Relaxed structures: Cs2TeCl6

In Cs2TeCl6, every Te atom was replaced by Ge or W. Each began in the structure of Cs2TeCl6, and the atoms and the lattice relaxed within its symmetry.

Cs2TeCl6 (Fm-3m), relaxed in PBE (CP2K):
{"group": "Fm-3m", "cell": {"a": 10.889}, "sites": [["Cl", "24e", 0, 0, 0.2384], ["Cs", "8c", 0.25, 0.25, 0.25], ["Te", "4a", 0, 0, 0]]}

Cs2GeCl6 (Fm-3m), relaxed in PBE (CP2K):
{"group": "Fm-3m", "cell": {"a": 10.646}, "sites": [["Cl", "24e", 0, 0, 0.221], ["Cs", "8c", 0.25, 0.25, 0.25], ["Ge", "4a", 0, 0, 0]]}

Cs2WCl6 (Fm-3m), relaxed in r2SCAN (VASP):
{"group": "Fm-3m", "cell": {"a": 10.291}, "sites": [["Cl", "24e", 0, 0, 0.2313], ["Cs", "8c", 0.25, 0.25, 0.25], ["W", "4a", 0, 0, 0]]}

Cs2WCl6 (Fm-3m), relaxed in PBE (CP2K):
{"group": "Fm-3m", "cell": {"a": 10.623}, "sites": [["Cl", "24e", 0, 0, 0.2249], ["Cs", "8c", 0.25, 0.25, 0.25], ["W", "4a", 0, 0, 0]]}
